Hf2MnO3 (P-62c)

Hf2MnO3 was built from TiO (P-62m) by replacing Ti by Hf, then replacing 33.3% of the Hf by Mn in an ordered pattern.

How was it computed?
The geometry is from r2SCAN (500 eV cutoff) under symmetry constraints. Values from the hybrid HSE06 and PBEsol follow a separate relaxation.

Computing times, on virtual CPUs of a shared AMD EPYC server
Method | k-points | One run
r2SCAN | 7×7×5 | 2.2 min on 1 CPU
PBEsol | 7×7×5 | 77 s on 1 CPU
r2SCAN+rVV10 | 7×7×5 | 92 s on 1 CPU
HSE03 | 7×7×5 | 3.3 min on 16 CPUs
HSE06 | 7×7×5 | 3.8 min on 16 CPUs
PBEsol+DMFT (w2dynamics) | 8×8×6 | not given
One run is the wall time to compute the 12-atom cell from scratch, at fixed geometry with those k-points, plus any analysis of its bands, orbitals and charges, which differs between methods. DMFT's k-points and times are for primitive cells, which can have fewer atoms, and one run covers its bands and all the iterations of its loop.

r2SCAN tends to overstate a metal's moments. The formation energy's elemental references include antiferromagnetic fcc Mn. HSE06 tends to make a metal's bands too wide and its moments too large, so a GGA is often nearer to measurement. The density of states is a broadened average over interpolated bands, and can be 20% or more from the value at the Fermi level itself. Bulk Hf2MnO3 was computed with parallel spins. At its relaxed geometry under PBEsol, the lower of two antiparallel starts ends about 40 meV per magnetic atom higher, and no other order was tried.

What does the calculation predict?
Property | Method and value
Formation energy (eV/atom) | r2SCAN gives −2.422, HSE06 gives −2.280, PBEsol gives −2.179
Spin moment per atom (μB) | r2SCAN gives 0.52, HSE06 gives 0.52, PBEsol gives 0.54
Volume per atom (Å³) | r2SCAN gives 12.09, HSE06 gives 12.18, PBEsol gives 11.76
Density of states within 0.4 eV of E_F (states/eV per atom) | r2SCAN gives 0.22, HSE06 gives 0.17, PBEsol gives 0.30

It has no band gap in r2SCAN, and the states at the Fermi level are mainly Hf d. It has none in HSE03 or HSE06 either. Dynamical mean-field theory (PBEsol+DMFT in w2dynamics; U = 6.8 eV and J = 0.76 eV on Mn d; a static U of 8 eV on O p) describes the paramagnet at 600 K. Such results depend on U and J, and some true Mott insulators stay metals. The paramagnet is a metal whose carriers scatter off the localised d electrons of Mn, so no mass enhancement is given. It has unscreened d moments of up to 4.5 μB.

What is known of its stability?
At 0 K, the machine-learned potential PET-OMat-S finds no imaginary vibration in a supercell of 48 atoms. Its r2SCAN energy of mixing from HfO and MnO in the P-62m structure is −20 meV/atom.

Where are the atoms?
The crystal is hexagonal, P-62c (No. 190), with a = 5.197 Å, c = 6.203 Å. Its sites are O 6g (0, 0.4000, 0); Hf 2a (0, 0, 0), 2d (2/3, 1/3, 1/4); Mn 2c (1/3, 2/3, 1/4).